Computed properties of SrTa2As2O11 (Cm)

This crystal was derived from SrTa2V2O11 (Cm) by replacing V by As.

The geometry is from HSE06 (VASP, 520 eV cutoff) under symmetry constraints. Single-point runs followed with rSCAN (VASP). Values from r2SCAN (VASP) and the machine-learned potential PET-MAD-S 1.6 follow a separate relaxation.

Computing times, on virtual CPUs of a shared Intel Xeon server
Method | k-points | One run
HSE06 (VASP) | 3×3×2 | 14 min on 16 CPUs
r2SCAN (VASP) | 6×6×3 | 3.8 min on 6 CPUs
rSCAN (VASP) | 6×6×3 | 4.7 min on 4 CPUs
PET-MAD-S 1.6 | n/a | under 1 s on 1 CPU
One run is the wall time to compute the 16-atom cell from scratch, at fixed geometry with those k-points, plus any analysis of its bands, orbitals and charges, which differs between methods. Semilocal runs correct the energies, forces and stresses of HSE06 (VASP) for a coarse k-mesh, and a single run's time leaves them out.

The HSE06 k-mesh is coarse, which can put its gap about 0.1 eV off.

The crystal is monoclinic (Cm). Its primitive cell in POSCAR format:
SrTa2As2O11
1.0
4.6154 -2.7224 0.026
4.6154 2.7224 0.026
-3.0124 0 9.4208
O As Sr Ta
11 2 1 2
Direct
0.2638 0.2638 0.3079
0.2635 0.2635 0.0316
0.5718 0.5718 0.9735
0.7413 0.7413 0.783
0.9198 0.9198 0.4608
0.9325 0.4376 0.5187
0.4376 0.9325 0.5187
0.2318 0.7403 0.2307
0.7403 0.2318 0.2307
0.2177 0.7286 0.7266
0.7286 0.2177 0.7266
0.3735 0.3735 0.1978
0.5656 0.5656 0.8048
0.9866 0.9866 0.997
0.0924 0.0924 0.3923
0.8267 0.8267 0.6062

Sr has 8 O at 2.47 to 2.96 Å; Ta has 6 O at 1.88 to 2.12 Å; As has 4 O at 1.65 to 1.70 Å.

Property | Method and value
Band gap (eV) | HSE06 gives 4.63, r2SCAN gives 3.52, rSCAN gives 3.55
Formation energy (eV/atom) | HSE06 gives −2.342, r2SCAN gives −2.454
Volume per atom (Å³) | HSE06 gives 14.82, r2SCAN gives 14.73, PET-MAD-S 1.6 gives 14.62
Harmonic-mean electron mass (m_e) | r2SCAN gives 0.873

In HSE06 the gap is indirect; the conduction edge is mainly Ta d.

At 0 K, PET-MAD-S 1.6 finds it unstable, with imaginary vibration at the zone centre (down to 78i cm⁻¹).